Relaxed structures: TiRu2Al

Films of TiRu2Al with (110) faces were cut to different thicknesses. Each has the bulk's composition, and bare surfaces. The in-plane lattice was held at the bulk's, and all atoms relaxed.

The (110) surface of TiRu2Al (Fm-3m), 12.8 Å film, relaxed in PBEsol:
24
Lattice="4.2607 0 0 0 6.0255 0 0 0 23.6514" pbc="T T F"
Al 2.13 3.013 6.472
Ti 2.13 0 6.627
Ru 0 1.549 6.561
Ru 0 4.476 6.561
Al 0 0 8.644
Ru 2.13 1.502 8.628
Ti 0 3.013 8.629
Ru 2.13 4.524 8.628
Ti 2.13 0 10.767
Ru 0 1.506 10.754
Al 2.13 3.013 10.783
Ru 0 4.52 10.754
Al 0 0 12.869
Ru 2.13 1.507 12.898
Ti 0 3.013 12.884
Ru 2.13 4.518 12.898
Ti 2.13 0 15.022
Ru 0 1.511 15.023
Al 2.13 3.013 15.008
Ru 0 4.515 15.023
Ti 0 3.013 17.025
Ru 2.13 1.464 17.09
Ru 2.13 4.562 17.09
Al 0 0 17.18

The (110) surface of TiRu2Al (Fm-3m), 17.0 Å film, relaxed in PBEsol:
32
Lattice="4.2607 0 0 0 6.0255 0 0 0 27.912" pbc="T T F"
Al 2.13 3.013 6.469
Ti 2.13 0 6.624
Ru 0 1.552 6.56
Ru 0 4.474 6.56
Al 0 0 8.642
Ru 2.13 1.501 8.624
Ti 0 3.013 8.631
Ru 2.13 4.525 8.624
Ru 0 1.507 10.75
Ru 0 4.518 10.75
Ti 2.13 0 10.774
Al 2.13 3.013 10.775
Al 0 0 12.887
Ru 2.13 1.506 12.888
Ti 0 3.013 12.898
Ru 2.13 4.519 12.888
Ti 2.13 0 15.014
Ru 0 1.507 15.024
Al 2.13 3.013 15.025
Ru 0 4.519 15.024
Al 0 0 17.137
Ti 0 3.013 17.138
Ru 2.13 1.506 17.162
Ru 2.13 4.52 17.162
Ti 2.13 0 19.281
Ru 0 1.512 19.288
Al 2.13 3.013 19.27
Ru 0 4.513 19.288
Ti 0 3.013 21.288
Al 0 0 21.443
Ru 2.13 1.461 21.352
Ru 2.13 4.565 21.352
